Relaxed structures: La6Rh2CoPt

One point defect at a time was put into La6Rh2CoPt: Rh vacancy (next to 1 Co and 6 La); Co-on-Rh antisite (next to 6 La and 1 Pt); H interstitial. The perfect cell has 30 atoms. Its lattice was held, and the atoms relaxed.

A neutral Rh vacancy (next to 1 Co and 6 La) in La6Rh2CoPt (R3), 30-atom cell, relaxed in r2SCAN:
29
Lattice="-7.1579 0 0 -3.5789 -6.1989 0 0 0 19.7749" pbc="T T T"
La -5.964 -6.179 0.02
La -9.526 -4.143 0.02
La -5.983 -2.076 0.02
Rh -7.158 -4.133 1.629
Pt 0 0 1.811
La -4.785 -4.012 3.386
La -1.291 -2.137 3.386
La -4.661 -0.049 3.386
Rh 0 0 4.86
Co -3.579 -2.066 5.104
La -2.425 -4.122 6.581
La -5.937 -2.038 6.581
La -2.376 -0.039 6.581
Rh -3.579 -2.066 8.196
Pt -7.158 -4.133 8.332
La -4.69 -4.151 9.951
La -1.218 -1.986 9.951
La -4.829 -0.062 9.951
Rh -7.158 -4.133 11.488
Co 0 0 11.647
La -5.908 -6.161 13.138
La -9.539 -4.201 13.138
La -6.027 -2.036 13.138
Pt -3.579 -2.066 14.88
La -8.263 -6.104 16.623
La -4.898 -4.104 16.623
La -8.313 -2.19 16.623
Rh -3.579 -2.066 18.065
Co -7.158 -4.133 18.262

A neutral Rh vacancy (next to 1 Co and 6 La) in La6Rh2CoPt (R3), 30-atom cell, relaxed in PBEsol:
29
Lattice="-7.0502 0 0 -3.5251 -6.1057 0 0 0 19.4126" pbc="T T T"
La -2.374 -4.07 0.002
La -5.863 -2.015 0.002
La -2.339 -0.021 0.002
Rh -7.05 -4.07 1.552
Pt 0 0 1.796
La -4.735 -3.919 3.313
La -1.289 -2.141 3.313
La -4.552 -0.046 3.313
Rh 0 0 4.743
Co -3.525 -2.035 5.041
La -2.367 -4.09 6.462
La -5.883 -2.011 6.462
La -2.325 -0.005 6.462
Rh -3.525 -2.035 8.024
Pt -7.05 -4.07 8.231
La -4.578 -4.089 9.783
La -1.22 -1.92 9.783
La -4.778 -0.097 9.783
Rh -7.05 -4.07 11.261
Co 0 0 11.456
La -5.841 -6.068 12.922
La -9.385 -4.119 12.922
La -5.925 -2.025 12.922
Pt -3.525 -2.035 14.66
La -8.184 -5.963 16.3
La -4.844 -4.106 16.3
La -8.122 -2.142 16.3
Rh -3.525 -2.035 17.666
Co -7.05 -4.07 17.955

A neutral Co-on-Rh antisite (next to 6 La and 1 Pt) in La6Rh2CoPt (R3), 30-atom cell, relaxed in r2SCAN:
30
Lattice="-7.1579 0 0 -3.5789 -6.1989 0 0 0 19.7749" pbc="T T T"
La -6.025 -6.171 0.031
La -9.49 -4.095 0.031
La -5.959 -2.132 0.031
Rh -7.158 -4.133 1.687
Pt 0 0 1.761
La -4.746 -4.072 3.421
La -1.259 -2.074 3.421
La -4.732 -0.053 3.421
Co 0 0 4.764
Co -3.579 -2.066 5.179
La -2.461 -4.164 6.567
La -5.955 -1.985 6.567
La -2.321 -0.049 6.567
Rh -3.579 -2.066 8.197
Pt -7.158 -4.133 8.289
La -4.693 -4.182 9.934
La -1.189 -1.973 9.934
La -4.855 -0.044 9.934
Rh -7.158 -4.133 11.421
Co 0 0 11.686
La -5.921 -6.169 13.172
La -9.54 -4.185 13.172
La -6.013 -2.043 13.172
Rh 0 0 14.826
Pt -3.579 -2.066 14.923
La -8.345 -6.106 16.567
La -4.855 -4.174 16.567
La -8.273 -2.118 16.567
Rh -3.579 -2.066 18.057
Co -7.158 -4.133 18.301

A neutral Co-on-Rh antisite (next to 6 La and 1 Pt) in La6Rh2CoPt (R3), 30-atom cell, relaxed in PBEsol:
30
Lattice="-7.0502 0 0 -3.5251 -6.1057 0 0 0 19.4126" pbc="T T T"
La -2.329 -4.032 0.03
La -5.853 -2.073 0.03
La -2.394 0 0.03
Rh -7.05 -4.07 1.639
Pt 0 0 1.762
La -4.691 -3.979 3.363
La -1.259 -2.073 3.363
La -4.626 -0.053 3.363
Co 0 0 4.659
Co -3.525 -2.035 5.102
La -2.403 -4.135 6.443
La -5.904 -1.957 6.443
La -2.268 -0.014 6.443
Rh -3.525 -2.035 8.019
Pt -7.05 -4.07 8.175
La -4.578 -4.119 9.75
La -1.194 -1.905 9.75
La -4.803 -0.081 9.75
Rh -7.05 -4.07 11.182
Co 0 0 11.496
La -5.87 -6.078 12.926
La -9.38 -4.089 12.926
La -5.902 -2.044 12.926
Rh 0 0 14.523
Pt -3.525 -2.035 14.687
La -8.241 -5.978 16.261
La -4.802 -4.148 16.261
La -8.107 -2.085 16.261
Rh -3.525 -2.035 17.699
Co -7.05 -4.07 17.994

A neutral H interstitial in La6Rh2CoPt (R3), 30-atom cell, relaxed in r2SCAN:
31
Lattice="-7.1579 0 0 -3.5789 -6.1989 0 0 0 19.7749" pbc="T T T"
Rh -7.158 -4.133 1.594
Pt 0 0 1.838
La -4.798 -4.011 3.376
La -1.285 -2.149 3.376
La -4.654 -0.038 3.376
Rh 0 0 4.863
Co -3.579 -2.066 5.085
La -2.428 -4.114 6.59
La -5.927 -2.039 6.59
La -2.381 -0.046 6.59
Rh -3.579 -2.066 8.222
Pt -7.158 -4.133 8.346
La -4.686 -4.185 9.973
La -1.191 -1.965 9.973
La -4.86 -0.049 9.973
Rh -7.158 -4.133 11.463
Co 0 0 11.685
La -5.957 -6.195 13.19
La -9.545 -4.142 13.19
La -5.972 -2.061 13.19
Rh 0 0 14.691
Pt -3.579 -2.066 15.009
La -8.432 -6.105 16.602
La -4.813 -4.25 16.602
La -8.229 -2.043 16.602
Rh -3.579 -2.066 18.057
H 0 0 18.128
Co -7.158 -4.133 18.27
La -5.937 -6.171 19.748
La -9.534 -4.17 19.748
La -6.002 -2.056 19.748

A neutral H interstitial in La6Rh2CoPt (R3), 30-atom cell, relaxed in PBEsol:
31
Lattice="-7.0502 0 0 -3.5251 -6.1057 0 0 0 19.4126" pbc="T T T"
Rh -7.05 -4.07 1.54
Pt 0 0 1.825
La -4.744 -3.917 3.307
La -1.286 -2.15 3.307
La -4.545 -0.038 3.307
Rh 0 0 4.751
Co -3.525 -2.035 5.019
La -2.371 -4.081 6.465
La -5.874 -2.011 6.465
La -2.33 -0.013 6.465
Rh -3.525 -2.035 8.045
Pt -7.05 -4.07 8.232
La -4.572 -4.12 9.79
La -1.196 -1.9 9.79
La -4.807 -0.086 9.79
Rh -7.05 -4.07 11.224
Co 0 0 11.5
La -5.899 -6.098 12.949
La -9.382 -4.054 12.949
La -5.87 -2.06 12.949
Rh 0 0 14.425
Pt -3.525 -2.035 14.757
La -8.318 -5.975 16.295
La -4.767 -4.216 16.295
La -8.066 -2.02 16.295
Rh -3.525 -2.035 17.698
H 0 0 17.805
Co -7.05 -4.07 17.97
La -2.378 -4.104 19.381
La -5.891 -1.994 19.381
La -2.307 -0.007 19.381
